WMo2ReSe8 (Pmm2)

The starting structure is that of WSe2 (P6_3/mmc), with 1/2 of the W replaced by Mo and 1/4 of the W replaced by Re in one ordered arrangement.

The geometry is from PBE+D3(BJ) (GPAW, 500 eV cutoff) under symmetry constraints.

Computing times, on virtual CPUs of a shared server
Method | k-points | One run
PBE+D3(BJ) (GPAW) | 11×3×6 | 1.9 min on 6 CPUs
r2SCAN+rVV10 (VASP) | 11×3×6 | not given
One run is the wall time to compute the 12-atom cell from scratch, at fixed geometry with those k-points, plus any analysis of its bands, orbitals and charges, which differs between methods.

The density of states is a broadened average over interpolated bands, and can be 20% or more from the value at the Fermi level itself.

Formation energy (eV/atom): PBE+D3(BJ) gives −0.516
Volume per atom (Å³): PBE+D3(BJ) gives 19.59
Density of states within 0.4 eV of E_F (states/eV per atom): PBE+D3(BJ) gives 0.23

It has no band gap in PBE+D3(BJ), and the states at the Fermi level are mainly Re d and Mo d. Local-orbital optB88-vdW in the program CP2K disagrees on the volume per atom, giving 21.34 Å³.

{"space_group": "Pmm2 (No. 25)", "abc_angstrom": [3.252, 12.746, 5.671], "angles": [90, 90, 90], "sites": [["Se", "2g", 0, 0.3676, 0.6674], ["Se", "2h", 0.5, 0.1258, 0.8341], ["Se", "2h", 0.5, 0.3679, 0.1675], ["Se", "2g", 0, 0.1385, 0.3308], ["Mo", "1b", 0, 0.5, 0.3342], ["Mo", "1c", 0.5, 0, 0.1895], ["W", "1d", 0.5, 0.5, 0.8352], ["Re", "1a", 0, 0, 0.6413]]}